Relaxed structures from a DFT study of F on P's site in AlP (F-43m)

They can include metastable forms and reference structures, such as a clean host or a free molecule. Learned potentials proposed many of the starting structures, and made any amorphous part.

A periodic cell (Al27FP26, charge +2), relaxed in r2SCAN:
54
Lattice="-8.2175 0 8.2175 0 8.2175 8.2175 -8.2175 8.2175 0" pbc="T T T"
Al -8.114 8.11 0.094
Al -5.568 8.115 2.639
Al -5.479 2.748 2.736
Al -0.322 3.108 3.061
P -4.112 4.125 4.105
P -6.902 6.85 4.085
P -9.6 9.57 4.124
Al -5.464 5.533 5.442
Al -2.738 2.773 5.483
Al -8.2 8.226 5.509
Al -5.473 10.913 5.471
P -6.894 4.167 6.805
P -9.599 6.858 6.832
P -4.106 6.872 6.846
P -12.313 9.568 6.836
P -6.849 9.601 6.856
P -9.58 12.347 6.854
Al -5.167 3.097 7.904
Al -8.207 5.548 8.225
Al -2.702 5.533 8.207
Al -10.921 8.225 8.231
Al -5.472 8.238 8.213
Al -2.73 10.915 8.213
Al -8.212 10.968 8.221
Al -5.448 13.623 8.193
P -9.625 4.168 9.538
P -12.341 6.845 9.528
P -6.846 6.892 9.585
F -15.048 8.797 9.577
P -9.577 9.6 9.584
P -4.113 9.6 9.588
P -6.844 12.329 9.587
P -12.287 12.382 9.633
P -9.562 15.065 9.646
Al -5.488 5.546 10.946
Al -2.768 8.226 10.943
Al -10.988 5.53 10.97
Al -8.218 8.238 10.96
Al -10.961 10.914 10.958
Al -8.237 13.625 10.982
P -12.417 9.546 12.232
P -9.585 6.872 12.327
P -6.843 9.6 12.318
P -9.61 12.275 12.349
P -12.312 15.073 12.335
P -15.018 12.382 12.366
Al -8.226 5.532 13.731
Al -10.953 8.233 13.697
Al -5.488 8.224 13.662
Al -8.219 10.915 13.701
Al -10.955 13.678 13.693
P -12.298 12.275 15.038
P -15.002 15.061 15.084
P -9.49 9.544 15.159

A periodic cell (Al27FP26), relaxed in r2SCAN:
54
Lattice="-8.2175 0 8.2175 0 8.2175 8.2175 -8.2175 8.2175 0" pbc="T T T"
Al -5.553 8.021 2.682
Al -2.702 0.057 2.753
Al -5.479 2.742 2.756
Al -2.726 5.474 2.759
P -9.469 9.687 3.991
P -4.114 4.119 4.122
P -6.893 6.796 4.144
Al -8.231 8.271 5.44
Al -5.478 0.055 5.531
Al -8.221 2.739 5.53
Al -10.968 5.502 5.485
Al -5.478 5.472 5.51
Al -0.02 5.476 5.466
Al -2.748 8.232 5.484
Al -10.964 10.953 5.484
P -9.633 6.943 6.816
P -6.854 9.614 6.838
P -6.896 4.172 6.87
P -4.117 6.872 6.854
P -9.601 12.336 6.852
P -12.459 9.691 6.979
Al -10.919 2.736 8.228
Al -2.769 5.475 8.214
Al -8.262 5.579 8.19
Al -11.012 8.272 8.215
Al -5.484 8.251 8.22
Al -8.234 10.961 8.219
Al -5.46 13.631 8.199
Al -8.158 16.248 8.295
Al -5.747 2.85 8.478
P -9.584 4.173 9.556
P -12.308 6.799 9.557
P -6.857 6.899 9.591
F -15.067 8.386 9.605
P -9.617 9.612 9.597
P -4.102 9.612 9.59
P -6.856 12.316 9.596
P -12.354 12.39 9.629
P -9.62 15.019 9.634
Al -7.973 2.852 10.704
Al -5.456 5.579 10.997
Al -8.228 8.251 10.963
Al -11.014 10.957 10.957
Al -8.253 13.63 10.993
P -12.426 9.529 12.239
P -9.594 6.875 12.332
P -15.039 12.39 12.318
P -6.861 9.61 12.351
P -9.633 12.285 12.368
P -12.299 15.161 12.367
Al -13.71 10.955 13.655
P -12.302 12.284 15.039
P -15.036 15.021 15.049
P -9.505 9.528 15.159

A periodic cell (Al27FP26, charge +1, atomic moments summing to 0.3 μB), relaxed in r2SCAN:
54
Lattice="-8.2175 0 8.2175 0 8.2175 8.2175 -8.2175 8.2175 0" pbc="T T T"
Al -8.141 8.105 0.094
Al -2.752 0.017 2.747
Al -5.485 2.742 2.747
Al -5.57 8.099 2.664
Al -0.109 2.934 2.839
Al -2.76 5.501 2.76
P -4.119 4.115 4.114
P -6.899 6.83 4.115
P -9.574 9.607 4.095
Al -5.488 0.017 5.481
Al -2.745 2.759 5.487
Al -5.474 5.5 5.472
Al -0.02 5.504 5.5
Al -8.225 8.233 5.49
Al -2.749 8.227 5.485
Al -5.487 10.926 5.468
P -6.899 4.159 6.826
P -9.615 6.875 6.836
P -4.118 6.867 6.855
P -12.357 9.607 6.875
P -6.86 9.595 6.855
P -9.593 12.337 6.858
Al -5.395 2.934 8.125
Al -8.232 5.538 8.217
Al -2.733 5.503 8.214
Al -10.962 8.234 8.225
Al -5.484 8.233 8.223
Al -2.73 10.925 8.221
Al -8.229 10.96 8.223
Al -5.463 13.634 8.203
P -9.623 4.16 9.552
P -12.337 6.832 9.552
P -6.857 6.878 9.594
F -15.069 8.671 9.602
P -9.598 9.595 9.591
P -4.116 9.596 9.597
P -6.857 12.321 9.594
P -12.313 12.374 9.631
P -9.591 15.051 9.64
Al -5.482 5.536 10.97
Al -8.229 8.234 10.966
Al -10.986 10.924 10.964
Al -8.248 13.634 10.989
P -9.596 6.868 12.334
P -12.42 9.537 12.251
P -6.855 9.596 12.334
P -9.623 12.28 12.356
P -15.039 12.374 12.357
P -12.319 15.091 12.35
Al -8.23 10.926 13.719
Al -10.967 13.688 13.702
P -12.312 12.28 15.047
P -15.03 15.051 15.078
P -9.514 9.536 15.154

A periodic cell (Al64FP63, charge +2), relaxed in r2SCAN:
128
Lattice="-10.9567 0 10.9567 0 10.9567 10.9567 -10.9567 10.9567 0" pbc="T T T"
Al -10.863 10.835 0.093
Al -8.311 10.836 2.646
Al -5.485 2.746 2.743
Al -5.485 8.224 2.745
Al -2.776 5.533 2.757
Al -0.326 3.082 3.065
P -4.113 4.123 4.109
P -6.853 6.856 4.104
P -9.628 9.571 4.1
P -12.349 12.303 4.132
Al -8.214 2.746 5.472
Al -2.767 2.766 5.507
Al -5.477 5.501 5.48
Al -0.017 5.533 5.516
Al -8.212 8.225 5.472
Al -10.944 10.952 5.509
Al -8.22 13.66 5.476
P -6.848 4.123 6.844
P -9.602 6.865 6.829
P -4.108 6.868 6.849
P -12.335 9.587 6.844
P -6.855 9.602 6.838
P -15.065 12.319 6.849
P -9.591 12.331 6.856
P -12.326 15.079 6.854
Al -5.45 2.766 8.191
Al -8.201 5.533 8.181
Al -2.74 5.5 8.218
Al -10.958 8.228 8.217
Al -5.469 8.245 8.21
Al -0.004 8.224 8.225
Al -13.689 10.958 8.225
Al -8.215 10.96 8.222
Al -10.959 13.703 8.226
Al -5.471 13.679 8.211
Al -8.214 16.407 8.207
P -9.617 4.157 9.559
P -12.336 6.856 9.578
P -6.844 6.876 9.584
P -15.069 9.586 9.579
P -9.591 9.598 9.582
P -4.097 9.602 9.595
P -17.782 12.303 9.565
P -12.327 12.332 9.587
P -6.845 12.327 9.585
P -15.061 15.079 9.589
P -9.585 15.063 9.589
P -12.32 17.812 9.593
Al -7.894 3.08 10.632
Al -5.442 5.533 10.941
Al -8.197 19.111 10.937
Al -10.948 5.543 10.965
Al -13.696 8.228 10.956
Al -8.211 8.249 10.951
Al -2.732 8.225 10.952
Al -16.405 10.951 10.97
Al -10.956 10.964 10.958
Al -5.481 10.961 10.956
Al -13.688 13.702 10.955
Al -8.216 13.689 10.957
Al -2.736 13.661 10.96
Al -10.958 16.426 10.956
Al -5.467 16.407 10.953
P -12.354 4.157 12.296
P -15.084 6.864 12.312
P -9.587 6.889 12.327
P -17.813 9.57 12.285
P -12.332 9.598 12.323
P -6.842 9.598 12.331
F -20.54 11.496 12.325
P -15.058 12.331 12.323
P -9.587 12.328 12.327
P -4.116 12.332 12.331
P -12.325 15.063 12.329
P -6.848 15.063 12.325
P -15.047 17.821 12.341
P -9.586 17.79 12.327
P -17.778 15.112 12.356
P -12.316 20.528 12.369
Al -8.226 5.542 13.688
Al -10.963 8.249 13.703
Al -5.478 8.227 13.698
Al -13.692 10.96 13.699
Al -8.218 10.964 13.696
Al -2.769 10.952 13.684
Al -16.438 13.66 13.693
Al -10.957 13.689 13.697
Al -13.707 16.407 13.7
Al -8.215 16.426 13.698
Al -10.976 19.111 13.717
P -17.918 12.295 14.953
P -12.33 6.876 15.07
P -15.076 9.602 15.059
P -9.583 9.598 15.072
P -12.329 12.327 15.069
P -6.847 12.332 15.067
P -15.085 15.036 15.064
P -20.514 15.112 15.094
P -9.588 15.063 15.065
P -17.796 17.812 15.075
P -12.344 17.765 15.084
P -15.062 20.543 15.075
Al -13.704 8.245 16.444
Al -8.216 8.227 16.436
Al -16.473 10.963 16.398
Al -10.958 10.96 16.432
Al -5.485 10.958 16.429
Al -13.703 13.679 16.442
Al -16.436 16.418 16.435
Al -10.96 16.407 16.446
Al -13.698 19.159 16.438
P -12.319 9.602 17.816
P -15.065 12.303 17.805
P -9.583 12.331 17.798
P -17.806 15.036 17.786
P -12.325 15.036 17.824
P -20.529 17.821 17.824
P -15.065 17.79 17.804
P -17.795 20.543 17.808
Al -8.229 10.951 19.144
Al -13.658 10.963 19.212
Al -10.954 13.661 19.177
Al -13.695 16.419 19.175
Al -16.432 19.159 19.172
P -15.046 15.036 20.545
P -17.786 17.764 20.526
P -20.501 20.527 20.553
P -12.213 12.295 20.657

A periodic cell (Al64FP63), relaxed in r2SCAN:
128
Lattice="-10.9567 0 10.9567 0 10.9567 10.9567 -10.9567 10.9567 0" pbc="T T T"
Al -5.464 2.733 2.74
Al -5.462 8.182 2.749
Al -8.289 10.749 2.668
Al -13.646 10.99 2.744
P -12.165 12.403 3.949
P -4.09 4.101 4.105
P -6.84 6.821 4.118
P -9.617 9.515 4.137
Al -10.96 10.988 5.43
Al -5.521 10.96 5.438
Al -13.628 13.678 5.412
Al -8.219 2.733 5.494
Al -5.468 5.451 5.491
Al -13.697 8.223 5.48
Al -8.209 8.182 5.497
Al -2.746 8.225 5.486
Al -16.422 10.973 5.493
P -4.109 6.843 6.85
P -12.33 9.626 6.818
P -6.851 9.588 6.839
P -9.586 12.329 6.827
P -15.066 12.363 6.849
P -12.321 15.058 6.831
P -6.854 4.102 6.868
P -9.595 6.838 6.862
Al -13.696 5.481 8.218
Al -8.216 5.481 8.235
Al -16.435 8.223 8.218
Al -5.472 8.226 8.213
Al -10.962 8.251 8.194
Al -13.71 10.973 8.205
Al -8.221 10.962 8.207
Al -10.956 13.69 8.204
Al -13.706 16.408 8.209
Al -8.213 16.405 8.193
Al -10.965 19.14 8.203
Al -10.943 2.733 8.265
Al -19.171 10.99 8.268
Al -2.7 10.96 8.259
Al -16.503 13.679 8.287
P -9.613 4.158 9.604
P -12.357 6.91 9.558
P -6.846 6.867 9.586
P -15.097 9.626 9.585
P -9.59 9.602 9.581
P -4.099 9.589 9.592
P -12.334 12.334 9.58
P -6.842 12.32 9.582
P -15.084 15.059 9.595
P -9.584 15.053 9.579
P -12.334 17.779 9.581
P -17.967 12.404 9.75
Al -10.989 5.55 10.925
Al -13.712 19.141 10.949
Al -8.195 19.098 10.936
Al -13.649 2.732 10.972
Al -5.495 5.481 10.956
Al -8.217 8.235 10.957
Al -13.721 8.251 10.952
Al -16.485 10.989 10.954
Al -10.963 10.967 10.952
Al -5.467 10.963 10.961
Al -13.71 13.69 10.959
Al -8.213 13.686 10.953
Al -10.962 16.409 10.953
Al -5.454 16.406 10.953
Al -10.887 21.71 11.027
Al -8.507 2.836 11.244
P -12.311 4.159 12.302
P -15.053 6.838 12.32
P -9.588 6.875 12.327
P -17.778 9.515 12.297
P -12.334 9.602 12.325
P -6.842 9.602 12.33
F -20.54 11.078 12.33
P -15.088 12.329 12.329
P -9.588 12.327 12.328
P -4.087 12.329 12.326
P -12.336 15.053 12.331
P -6.839 15.052 12.324
P -15.078 17.795 12.335
P -9.587 17.771 12.328
P -17.823 15.115 12.352
P -12.351 20.474 12.359
Al -10.671 2.837 13.408
Al -13.681 5.481 13.7
Al -8.186 5.55 13.729
Al -10.958 8.236 13.698
Al -5.454 8.251 13.702
Al -13.709 10.962 13.694
Al -8.211 10.968 13.704
Al -16.484 13.689 13.682
Al -10.962 13.686 13.702
Al -13.722 16.406 13.702
Al -8.212 16.409 13.703
Al -10.978 19.098 13.72
P -17.92 12.271 14.952
P -20.52 15.115 15.049
P -12.329 6.867 15.069
P -15.076 9.588 15.064
P -9.585 9.602 15.073
P -12.333 12.32 15.073
P -6.84 12.334 15.075
P -15.096 15.035 15.07
P -9.592 15.053 15.076
P -12.353 17.756 15.092
P -17.775 17.866 15.097
P -15.035 20.583 15.069
Al -10.959 5.481 16.421
Al -10.954 10.963 16.448
Al -19.19 13.689 16.388
Al -13.706 13.684 16.444
Al -16.436 16.438 16.436
Al -8.212 8.252 16.461
Al -10.962 16.406 16.461
P -12.324 9.589 17.816
P -15.067 12.299 17.805
P -9.589 12.329 17.828
P -17.801 15.035 17.776
P -12.332 15.035 17.834
P -20.536 17.796 17.793
P -15.066 17.809 17.805
P -17.802 20.583 17.837
Al -16.427 13.684 19.166
P -15.037 15.035 20.54
P -17.78 17.756 20.519
P -20.513 20.473 20.519
P -12.215 12.271 20.657

A periodic cell (Al64FP63, charge +1, atomic moments summing to 0.3 μB), relaxed in r2SCAN:
128
Lattice="-10.9567 0 10.9567 0 10.9567 10.9567 -10.9567 10.9567 0" pbc="T T T"
Al -10.876 10.806 0.08
Al -5.477 2.736 2.741
Al -2.754 5.504 2.749
Al -5.476 8.205 2.746
Al -8.299 10.805 2.657
P -4.105 4.111 4.106
P -6.848 6.838 4.108
P -9.621 9.547 4.114
P -12.293 12.334 4.076
Al -5.516 10.958 5.441
Al -8.216 2.736 5.479
Al -2.733 2.747 5.473
Al -5.474 5.476 5.482
Al -0.01 5.504 5.493
Al -8.211 8.205 5.48
Al -2.745 8.231 5.485
Al -16.433 10.959 5.48
Al -10.953 10.957 5.48
Al -8.224 13.667 5.459
P -9.597 6.851 6.84
P -4.109 6.853 6.848
P -12.334 9.594 6.836
P -6.853 9.592 6.838
P -15.066 12.334 6.848
P -9.59 12.324 6.844
P -12.323 15.068 6.845
P -6.851 4.111 6.851
Al -5.484 2.747 8.224
Al -8.208 5.504 8.202
Al -2.743 5.476 8.214
Al -10.96 8.228 8.208
Al -5.472 8.231 8.212
Al -13.698 10.959 8.215
Al -8.219 10.955 8.216
Al -10.959 13.692 8.217
Al -5.471 13.677 8.21
Al -8.214 16.404 8.201
Al -10.963 19.162 8.216
Al -2.703 10.958 8.254
P -9.616 4.154 9.566
P -12.34 6.867 9.573
P -6.845 6.864 9.583
P -15.078 9.594 9.579
P -9.591 9.591 9.582
P -4.099 9.593 9.592
P -17.838 12.334 9.62
P -12.33 12.326 9.584
P -6.844 12.319 9.583
P -15.069 15.068 9.59
P -9.585 15.054 9.584
P -12.326 17.795 9.588
Al -8.139 2.923 10.877
Al -10.963 5.527 10.95
Al -5.464 5.504 10.947
Al -8.196 19.106 10.936
Al -13.705 8.228 10.953
Al -8.214 8.233 10.953
Al -16.434 10.957 10.959
Al -10.959 10.958 10.955
Al -5.477 10.956 10.959
Al -13.697 13.692 10.955
Al -8.215 13.683 10.955
Al -2.72 13.667 10.962
Al -10.959 16.416 10.954
Al -5.462 16.404 10.953
Al -13.697 19.162 10.951
P -12.347 4.154 12.297
P -15.074 6.851 12.316
P -9.588 6.87 12.326
P -17.8 9.547 12.292
P -12.332 9.591 12.323
P -6.843 9.591 12.33
F -20.54 11.323 12.327
P -15.07 12.324 12.323
P -9.587 12.321 12.326
P -4.104 12.324 12.329
P -12.33 15.054 12.329
P -6.845 15.055 12.323
P -15.058 17.807 12.336
P -9.587 17.782 12.326
P -17.785 15.11 12.354
P -12.33 20.505 12.361
Al -8.212 5.527 13.702
Al -10.96 8.233 13.699
Al -5.469 8.228 13.699
Al -13.698 10.955 13.694
Al -8.216 10.958 13.698
Al -2.74 10.958 13.693
Al -16.455 13.667 13.69
Al -10.959 13.683 13.698
Al -13.712 16.404 13.699
Al -8.215 16.416 13.698
Al -10.977 19.106 13.717
Al -11.037 2.923 13.774
P -17.913 12.281 14.957
P -12.33 6.864 15.069
P -15.075 9.592 15.061
P -9.584 9.591 15.07
P -12.331 12.319 15.069
P -6.844 12.326 15.069
P -15.088 15.032 15.066
P -20.517 15.11 15.085
P -9.59 15.054 15.068
P -17.791 17.823 15.079
P -12.347 17.759 15.086
P -15.054 20.551 15.072
Al -8.214 8.228 16.444
Al -10.955 10.955 16.437
Al -13.704 13.677 16.442
Al -16.437 16.421 16.433
Al -13.699 19.161 16.437
Al -10.96 16.404 16.451
P -12.322 9.592 17.814
P -15.066 12.298 17.804
P -9.584 12.324 17.809
P -17.804 15.032 17.783
P -12.328 15.032 17.826
P -20.534 17.807 17.812
P -15.066 17.79 17.804
P -17.798 20.551 17.816
Al -8.22 10.958 19.173
Al -10.951 13.667 19.193
Al -13.694 16.422 19.176
Al -16.433 19.162 19.171
P -15.044 15.032 20.542
P -17.785 17.758 20.523
P -20.509 20.504 20.539
P -12.22 12.28 20.65

A periodic cell (Al27FP26, charge +1, atomic moments summing to 0.3 μB), relaxed in r2SCAN:
54
Lattice="-8.2175 0 8.2175 0 8.2175 8.2175 -8.2175 8.2175 0" pbc="T T T"
Al -0.136 2.801 2.792
Al -5.369 8.149 2.796
P -4.137 4.135 4.088
P -6.869 6.884 4.072
P -9.637 9.587 4.116
Al -2.767 2.777 5.468
Al -5.496 5.475 5.481
Al -8.233 8.242 5.469
Al -5.515 10.979 5.468
P -9.589 6.854 6.819
P -4.133 6.869 6.83
P -12.32 9.575 6.805
P -6.863 9.604 6.831
P -9.604 12.35 6.837
P -6.853 4.077 6.874
Al -0.116 8.171 8.127
Al -8.228 5.488 8.199
Al -2.777 5.479 8.192
Al -10.941 8.235 8.182
Al -5.502 8.232 8.205
Al -13.668 10.888 8.205
Al -8.233 10.97 8.196
Al -2.776 10.98 8.205
Al -5.503 13.697 8.195
F -14.516 9.63 9.177
P -12.341 6.871 9.536
P -9.626 4.141 9.558
P -6.87 6.862 9.566
P -9.597 9.605 9.566
P -4.131 9.607 9.565
P -12.365 12.319 9.579
P -6.863 12.341 9.564
P -9.612 15.083 9.587
Al -5.508 5.492 10.936
Al -8.229 8.235 10.934
Al -2.779 8.238 10.941
Al -10.95 10.981 10.929
Al -5.496 10.971 10.936
Al -8.225 13.7 10.928
Al -10.981 5.502 10.953
P -9.603 6.873 12.307
P -12.343 9.635 12.305
P -6.865 9.607 12.302
P -15.097 12.336 12.301
P -9.595 12.352 12.307
P -12.348 15.071 12.301
Al -8.246 5.5 13.685
Al -10.975 8.222 13.678
Al -5.492 8.234 13.656
Al -8.22 10.98 13.668
Al -10.971 13.714 13.673
P -9.611 9.634 15.042
P -12.348 12.348 15.038
P -15.075 15.107 15.064

A periodic cell (Al27FP26, charge +2), relaxed in HSE06:
54
Lattice="-8.2175 0 8.2175 0 8.2175 8.2175 -8.2175 8.2175 0" pbc="T T T"
Al -8.114 8.11 0.094
Al -5.568 8.115 2.639
Al -5.479 2.748 2.736
Al -0.322 3.108 3.061
P -4.112 4.125 4.105
P -6.902 6.85 4.085
P -9.6 9.57 4.124
Al -5.464 5.533 5.442
Al -2.738 2.773 5.483
Al -8.2 8.226 5.509
Al -5.473 10.913 5.471
P -6.894 4.167 6.805
P -9.599 6.858 6.832
P -4.106 6.872 6.846
P -12.313 9.568 6.836
P -6.849 9.601 6.856
P -9.58 12.347 6.854
Al -5.167 3.097 7.904
Al -8.207 5.548 8.225
Al -2.702 5.533 8.207
Al -10.921 8.225 8.231
Al -5.472 8.238 8.213
Al -2.73 10.915 8.213
Al -8.212 10.968 8.221
Al -5.448 13.623 8.193
P -9.625 4.168 9.538
P -12.341 6.845 9.528
P -6.846 6.892 9.585
F -15.048 8.797 9.577
P -9.577 9.6 9.584
P -4.113 9.6 9.588
P -6.844 12.329 9.587
P -12.287 12.382 9.633
P -9.562 15.065 9.646
Al -5.488 5.546 10.946
Al -2.768 8.226 10.943
Al -10.988 5.53 10.97
Al -8.218 8.238 10.96
Al -10.961 10.914 10.958
Al -8.237 13.625 10.982
P -12.417 9.546 12.232
P -9.585 6.872 12.327
P -6.843 9.6 12.318
P -9.61 12.275 12.349
P -12.312 15.073 12.335
P -15.018 12.382 12.366
Al -8.226 5.532 13.731
Al -10.953 8.233 13.697
Al -5.488 8.224 13.662
Al -8.219 10.915 13.701
Al -10.955 13.678 13.693
P -12.298 12.275 15.038
P -15.002 15.061 15.084
P -9.49 9.544 15.159

A periodic cell (Al27FP26, charge +1, net moment 1 μB), relaxed in HSE06:
54
Lattice="-8.2175 0 8.2175 0 8.2175 8.2175 -8.2175 8.2175 0" pbc="T T T"
Al -8.141 8.105 0.094
Al -2.752 0.017 2.747
Al -5.485 2.742 2.747
Al -5.57 8.099 2.664
Al -0.109 2.934 2.839
Al -2.76 5.501 2.76
P -4.119 4.115 4.114
P -6.899 6.83 4.115
P -9.574 9.607 4.095
Al -5.488 0.017 5.481
Al -2.745 2.759 5.487
Al -5.474 5.5 5.472
Al -0.02 5.504 5.5
Al -8.225 8.233 5.49
Al -2.749 8.227 5.485
Al -5.487 10.926 5.468
P -6.899 4.159 6.826
P -9.615 6.875 6.836
P -4.118 6.867 6.855
P -12.357 9.607 6.875
P -6.86 9.595 6.855
P -9.593 12.337 6.858
Al -5.395 2.934 8.125
Al -8.232 5.538 8.217
Al -2.733 5.503 8.214
Al -10.962 8.234 8.225
Al -5.484 8.233 8.223
Al -2.73 10.925 8.221
Al -8.229 10.96 8.223
Al -5.463 13.634 8.203
P -9.623 4.16 9.552
P -12.337 6.832 9.552
P -6.857 6.878 9.594
F -15.069 8.671 9.602
P -9.598 9.595 9.591
P -4.116 9.596 9.597
P -6.857 12.321 9.594
P -12.313 12.374 9.631
P -9.591 15.051 9.64
Al -5.482 5.536 10.97
Al -8.229 8.234 10.966
Al -10.986 10.924 10.964
Al -8.248 13.634 10.989
P -9.596 6.868 12.334
P -12.42 9.537 12.251
P -6.855 9.596 12.334
P -9.623 12.28 12.356
P -15.039 12.374 12.357
P -12.319 15.091 12.35
Al -8.23 10.926 13.719
Al -10.967 13.688 13.702
P -12.312 12.28 15.047
P -15.03 15.051 15.078
P -9.514 9.536 15.154

A periodic cell (Al27FP26), relaxed in HSE06:
54
Lattice="-8.2175 0 8.2175 0 8.2175 8.2175 -8.2175 8.2175 0" pbc="T T T"
Al -5.553 8.025 2.68
Al -5.479 2.74 2.751
Al -2.731 5.472 2.761
Al -10.912 8.281 2.768
P -9.461 9.718 3.978
P -4.107 4.103 4.125
P -6.894 6.804 4.149
Al -8.249 8.282 5.431
Al -8.221 2.734 5.537
Al -10.965 5.505 5.484
Al -5.47 5.472 5.503
Al -0.022 5.476 5.47
Al -13.688 8.283 5.539
Al -10.964 10.931 5.489
P -9.629 6.943 6.823
P -6.857 9.607 6.831
P -9.603 12.326 6.847
P -6.881 4.168 6.868
P -4.12 6.878 6.856
P -12.474 9.715 6.991
Al -10.915 2.738 8.232
Al -2.764 5.476 8.21
Al -8.26 5.566 8.19
Al -11.019 8.284 8.205
Al -5.487 8.254 8.226
Al -8.231 10.957 8.217
Al -5.455 13.631 8.195
Al -8.155 16.253 8.295
Al -5.762 2.842 8.494
P -9.579 4.167 9.57
P -12.304 6.804 9.554
P -6.86 6.892 9.594
F -15.066 8.379 9.604
P -9.617 9.61 9.593
P -4.093 9.608 9.595
P -6.858 12.321 9.595
P -12.354 12.385 9.616
P -9.622 15.025 9.635
Al -7.955 2.841 10.689
Al -5.455 5.569 10.996
Al -8.228 8.254 10.965
Al -11.02 10.952 10.954
Al -8.256 13.633 10.998
P -12.43 9.529 12.244
P -9.595 6.874 12.332
P -15.053 12.387 12.313
P -6.857 9.611 12.353
P -9.635 12.278 12.368
P -12.305 15.161 12.367
Al -10.967 8.236 13.7
Al -13.717 10.956 13.651
P -12.298 12.281 15.032
P -15.033 15.023 15.047
P -9.511 9.527 15.162

A periodic cell (Al27FP26, charge +2), relaxed in DD-RSH-CAM:
54
Lattice="-8.2175 0 8.2175 0 8.2175 8.2175 -8.2175 8.2175 0" pbc="T T T"
Al -8.112 8.112 0.101
Al -5.576 8.113 2.637
Al -5.477 2.744 2.737
Al -0.316 3.099 3.055
P -4.112 4.13 4.102
P -6.901 6.849 4.087
P -9.598 9.576 4.123
Al -5.464 5.534 5.441
Al -2.738 2.776 5.48
Al -8.203 8.225 5.506
Al -5.474 10.917 5.47
P -6.887 4.167 6.809
P -9.597 6.856 6.833
P -4.106 6.875 6.847
P -12.311 9.575 6.836
P -6.848 9.599 6.851
P -9.579 12.345 6.854
Al -5.165 3.096 7.902
Al -8.206 5.544 8.226
Al -2.701 5.534 8.206
Al -10.925 8.223 8.229
Al -5.473 8.239 8.215
Al -2.728 10.915 8.215
Al -8.212 10.962 8.221
Al -5.452 13.627 8.195
P -9.622 4.165 9.544
P -12.345 6.848 9.531
P -6.847 6.889 9.586
F -15.054 8.783 9.583
P -9.583 9.599 9.583
P -4.109 9.599 9.589
P -6.844 12.324 9.586
P -12.289 12.381 9.626
P -9.563 15.067 9.643
Al -5.487 5.543 10.946
Al -2.764 8.226 10.945
Al -10.99 5.533 10.967
Al -8.218 8.239 10.959
Al -10.961 10.918 10.958
Al -8.235 13.628 10.977
P -12.419 9.548 12.23
P -9.584 6.872 12.326
P -6.842 9.598 12.322
P -9.605 12.28 12.347
P -12.312 15.073 12.336
P -15.024 12.381 12.361
Al -8.225 5.531 13.733
Al -10.953 8.231 13.695
Al -5.486 8.224 13.668
Al -8.216 10.917 13.702
Al -10.955 13.676 13.694
P -12.301 12.278 15.043
P -15.007 15.065 15.086
P -9.489 9.545 15.159

A periodic cell (Al27FP26, charge +1, net moment 1 μB), relaxed in DD-RSH-CAM:
54
Lattice="-8.2175 0 8.2175 0 8.2175 8.2175 -8.2175 8.2175 0" pbc="T T T"
Al -8.118 8.091 0.116
Al -5.593 8.087 2.64
Al -2.749 0.016 2.745
Al -5.486 2.739 2.749
Al -2.764 5.509 2.758
P -4.123 4.127 4.112
P -6.902 6.832 4.108
P -9.572 9.614 4.092
Al -5.488 0.015 5.484
Al -2.747 2.772 5.487
Al -5.476 5.508 5.47
Al -0.021 5.509 5.501
Al -8.226 8.232 5.487
Al -5.489 10.924 5.463
P -6.891 4.165 6.827
P -9.614 6.874 6.838
P -4.113 6.872 6.849
P -12.36 9.614 6.879
P -6.859 9.595 6.851
P -9.591 12.345 6.86
Al -5.396 2.945 8.133
Al -8.232 5.533 8.22
Al -2.732 5.51 8.212
Al -10.964 8.233 8.225
Al -5.484 8.232 8.222
Al -2.726 10.924 8.227
Al -8.228 10.955 8.223
Al -5.463 13.626 8.201
P -12.344 6.832 9.547
P -9.624 4.165 9.56
P -6.859 6.882 9.592
F -15.069 8.611 9.6
P -9.6 9.595 9.592
P -4.116 9.595 9.597
P -6.857 12.317 9.594
P -12.31 12.383 9.628
P -9.586 15.05 9.641
Al -5.485 5.534 10.967
Al -8.229 8.232 10.968
Al -10.988 10.925 10.961
Al -8.249 13.626 10.988
Al -8.318 2.945 11.055
P -12.434 9.538 12.234
P -9.603 6.872 12.338
P -6.854 9.595 12.336
P -12.32 15.093 12.348
P -9.622 12.275 12.359
P -15.042 12.382 12.36
Al -10.966 8.239 13.703
Al -8.224 10.924 13.725
Al -10.967 13.685 13.702
P -12.31 12.275 15.047
P -15.029 15.05 15.082
P -9.499 9.537 15.17

A periodic cell (Al27FP26), relaxed in DD-RSH-CAM:
54
Lattice="-8.2175 0 8.2175 0 8.2175 8.2175 -8.2175 8.2175 0" pbc="T T T"
Al -5.567 8.03 2.667
Al -2.699 0.063 2.761
Al -5.48 2.741 2.754
Al -2.727 5.473 2.759
P -9.467 9.706 3.986
P -4.11 4.113 4.122
P -6.894 6.802 4.144
Al -8.24 8.279 5.436
Al -5.474 0.062 5.535
Al -8.222 2.733 5.535
Al -10.967 5.5 5.485
Al -5.474 5.473 5.506
Al -0.021 5.477 5.467
Al -10.965 10.943 5.487
P -9.634 6.945 6.817
P -6.856 9.611 6.836
P -9.601 12.332 6.849
P -6.888 4.168 6.871
P -4.117 6.876 6.854
P -12.466 9.705 6.985
Al -10.915 2.732 8.23
Al -2.765 5.477 8.212
Al -8.262 5.575 8.188
Al -11.016 8.279 8.211
Al -5.486 8.25 8.223
Al -8.233 10.96 8.219
Al -5.456 13.631 8.195
Al -8.142 16.258 8.31
Al -5.753 2.841 8.485
P -9.578 4.167 9.563
P -12.308 6.802 9.557
P -6.858 6.894 9.594
F -15.067 8.377 9.604
P -9.615 9.61 9.595
P -4.1 9.61 9.592
P -6.855 12.319 9.593
P -12.356 12.387 9.621
P -9.618 15.025 9.636
Al -7.966 2.84 10.698
Al -5.452 5.576 10.999
Al -8.23 8.249 10.966
Al -11.019 10.951 10.955
Al -8.254 13.629 10.995
P -12.433 9.527 12.236
P -9.599 6.877 12.336
P -15.047 12.387 12.312
P -6.86 9.61 12.351
P -9.634 12.28 12.367
P -12.299 15.164 12.37
Al -10.968 8.242 13.702
Al -13.714 10.952 13.65
P -12.301 12.278 15.036
P -15.035 15.024 15.05
P -9.503 9.524 15.166
